Relaxed structures: RuB

Films of RuB with (100) faces were cut to different thicknesses. Each has the bulk's composition, and bare surfaces. The in-plane lattice was held at the bulk's, and all atoms relaxed.

The (100) surface of RuB (Immm), 4.3 Å film, relaxed in r2SCAN:
12
Lattice="5.7016 0 0 0 4.9333 0 0 0 15.8884" pbc="T T F"
B 2.851 0.955 6.601
Ru 1.429 2.467 6.595
Ru 4.272 2.467 6.595
B 2.851 3.979 6.601
Ru 1.444 0 7.944
Ru 4.258 0 7.944
B 0 1.55 7.944
B 0 3.384 7.944
B 2.851 0.955 9.288
Ru 1.429 2.467 9.293
Ru 4.272 2.467 9.293
B 2.851 3.979 9.288

The (100) surface of RuB (Immm), 4.3 Å film, relaxed in PBEsol:
12
Lattice="5.6888 0 0 0 4.9244 0 0 0 15.8884" pbc="T T F"
B 2.844 0.95 6.608
Ru 1.431 2.462 6.608
Ru 4.258 2.462 6.608
B 2.844 3.974 6.608
Ru 1.437 0 7.944
Ru 4.252 0 7.944
B 0 1.543 7.944
B 0 3.381 7.944
B 2.844 0.95 9.28
Ru 1.431 2.462 9.281
Ru 4.258 2.462 9.281
B 2.844 3.974 9.28

The (100) surface of RuB (Immm), 5.8 Å film, relaxed in r2SCAN:
16
Lattice="5.7016 0 0 0 4.9333 0 0 0 17.3326" pbc="T T F"
B 2.851 0.938 6.615
Ru 1.436 2.467 6.573
Ru 4.265 2.467 6.573
B 2.851 3.996 6.615
B 0 1.563 7.886
B 0 3.371 7.886
Ru 1.442 0 7.972
Ru 4.26 0 7.972
B 2.851 0.904 9.447
Ru 1.409 2.467 9.361
Ru 4.293 2.467 9.361
B 2.851 4.029 9.447
B 0 1.529 10.718
B 0 3.404 10.718
Ru 1.414 0 10.759
Ru 4.287 0 10.759

The (100) surface of RuB (Immm), 5.8 Å film, relaxed in PBEsol:
16
Lattice="5.6888 0 0 0 4.9244 0 0 0 17.3326" pbc="T T F"
B 2.844 0.942 6.636
Ru 1.432 2.462 6.59
Ru 4.256 2.462 6.59
B 2.844 3.983 6.636
B 0 1.561 7.899
B 0 3.363 7.899
Ru 1.435 0 7.972
Ru 4.254 0 7.972
B 2.844 0.901 9.434
Ru 1.41 2.462 9.36
Ru 4.279 2.462 9.36
B 2.844 4.023 9.434
Ru 1.412 0 10.742
Ru 4.277 0 10.742
B 0 1.521 10.697
B 0 3.404 10.697

The (100) surface of RuB (Immm), 7.2 Å film, relaxed in r2SCAN:
20
Lattice="5.7016 0 0 0 4.9333 0 0 0 18.7768" pbc="T T F"
B 2.851 0.952 6.6
Ru 1.427 2.467 6.578
Ru 4.275 2.467 6.578
B 2.851 3.982 6.6
B 0 1.567 7.911
B 0 3.366 7.911
Ru 1.439 0 7.951
Ru 4.263 0 7.951
B 2.851 0.905 9.388
Ru 1.415 2.467 9.388
Ru 4.287 2.467 9.388
B 2.851 4.028 9.388
Ru 1.439 0 10.826
Ru 4.263 0 10.826
B 0 1.567 10.866
B 0 3.366 10.866
B 2.851 0.952 12.177
Ru 1.427 2.467 12.198
Ru 4.275 2.467 12.198
B 2.851 3.982 12.177

The (100) surface of RuB (Immm), 7.2 Å film, relaxed in PBEsol:
20
Lattice="5.6888 0 0 0 4.9244 0 0 0 18.7768" pbc="T T F"
B 2.844 0.942 6.614
Ru 1.429 2.462 6.614
Ru 4.26 2.462 6.614
B 2.844 3.982 6.614
B 0 1.562 7.935
B 0 3.363 7.935
Ru 1.432 0 7.965
Ru 4.257 0 7.965
B 2.844 0.902 9.388
Ru 1.417 2.462 9.388
Ru 4.272 2.462 9.388
B 2.844 4.023 9.388
Ru 1.432 0 10.812
Ru 4.257 0 10.812
B 0 1.562 10.841
B 0 3.363 10.841
B 2.844 0.942 12.163
Ru 1.429 2.462 12.162
Ru 4.26 2.462 12.162
B 2.844 3.982 12.163

The (100) surface of RuB (Immm), 8.7 Å film, relaxed in r2SCAN:
24
Lattice="5.7016 0 0 0 4.9333 0 0 0 20.2211" pbc="T T F"
B 2.851 0.936 6.581
Ru 1.428 2.467 6.582
Ru 4.274 2.467 6.582
B 2.851 3.997 6.581
B 0 1.562 7.902
B 0 3.371 7.902
Ru 1.441 0 7.954
Ru 4.26 0 7.954
B 2.851 0.903 9.4
Ru 1.417 2.467 9.382
Ru 4.284 2.467 9.382
B 2.851 4.031 9.4
Ru 1.434 0 10.839
Ru 4.268 0 10.839
B 0 1.564 10.821
B 0 3.369 10.821
B 2.851 0.905 12.319
Ru 1.41 2.467 12.267
Ru 4.292 2.467 12.267
B 2.851 4.029 12.319
Ru 1.423 0 13.639
Ru 4.278 0 13.639
B 0 1.53 13.64
B 0 3.403 13.64

The (100) surface of RuB (Immm), 8.7 Å film, relaxed in PBEsol:
24
Lattice="5.6888 0 0 0 4.9244 0 0 0 20.2211" pbc="T T F"
B 2.844 0.941 6.618
Ru 1.424 2.462 6.614
Ru 4.265 2.462 6.614
B 2.844 3.983 6.618
B 0 1.561 7.929
B 0 3.364 7.929
Ru 1.434 0 7.97
Ru 4.255 0 7.97
B 2.844 0.9 9.404
Ru 1.418 2.462 9.393
Ru 4.271 2.462 9.393
B 2.844 4.024 9.404
Ru 1.426 0 10.828
Ru 4.263 0 10.828
B 0 1.562 10.817
B 0 3.362 10.817
B 2.844 0.901 12.292
Ru 1.411 2.462 12.251
Ru 4.278 2.462 12.251
B 2.844 4.023 12.292
Ru 1.42 0 13.607
Ru 4.269 0 13.607
B 0 1.521 13.604
B 0 3.403 13.604
